Orthorhombic Ga5Al3AsSb7 from first principles

The starting structure is that of GaSb (F-43m), with 3/8 of the Ga replaced by Al and 1/8 of the Sb replaced by As in one ordered arrangement.

Method
We optimised the atoms and lattice with plane-wave r2SCAN in VASP, keeping the symmetry. We then ran the hybrid HSE06 (VASP) on the result. For comparison we relaxed it with PBEsol (Quantum ESPRESSO).

Computing times, on virtual CPUs of a shared Intel Xeon server
Method | k-points | One run
r2SCAN (VASP) | 8×4×3 | not given
PBEsol (Quantum ESPRESSO) | 8×4×3 | 11 min on 16 CPUs
LAK (VASP) | 8×4×3 | not given
r2SCAN50 (VASP) | 4×2×2 | not given
HSE06 (VASP) | 8×4×4 | not given
One run is the wall time to compute the 16-atom cell from scratch, at fixed geometry with those k-points, plus any analysis of its bands, orbitals and charges, which differs between methods. HSE06 (VASP) takes its exact exchange from every second k-point along each axis.

Spin-orbit coupling is left out of the properties listed below, though the crystal holds Sb.

Structure
The crystal is orthorhombic (Pmm2). Its primitive cell in fractional coordinates:
a, b, c = 4.309, 8.629, 12.174 Å; α, β, γ = 90°, 90°, 90°
Al 0.5 0.5 0.2461
Al 0.5 0.5 0.7499
Al 0.5 0 0.7636
Ga 0 0.763 0.9936
Ga 0 0.7524 0.502
Ga 0 0.2476 0.502
Ga 0 0.237 0.9936
Ga 0.5 0 0.2494
As 0 0 0.8743
Sb 0.5 0.7549 0.1204
Sb 0 0.5 0.3759
Sb 0.5 0.7547 0.6289
Sb 0.5 0.2453 0.6289
Sb 0 0.5 0.8763
Sb 0.5 0.2451 0.1204
Sb 0 0 0.3747

Properties
Property | Method and value
Band gap (eV) | r2SCAN gives 0.56, HSE06 gives 0.93, PBEsol gives 0.27
Formation energy (eV/atom) | r2SCAN gives −0.262, PBEsol gives −0.141
Volume per atom (Å³) | r2SCAN gives 28.29, PBEsol gives 27.91
Harmonic-mean electron mass (m_e) | r2SCAN gives 0.132

In r2SCAN the gap is indirect; the valence edge is mainly Sb p. r2SCAN50 typically makes a semiconductor's gap 2.2 eV too wide. The hybrid r2SCAN50 in the program VASP disagrees on the band gap, giving 2.78 eV.

Stability
At 0 K, the machine-learned potential PET-OMAD-S finds no imaginary vibration in a supercell of 32 atoms.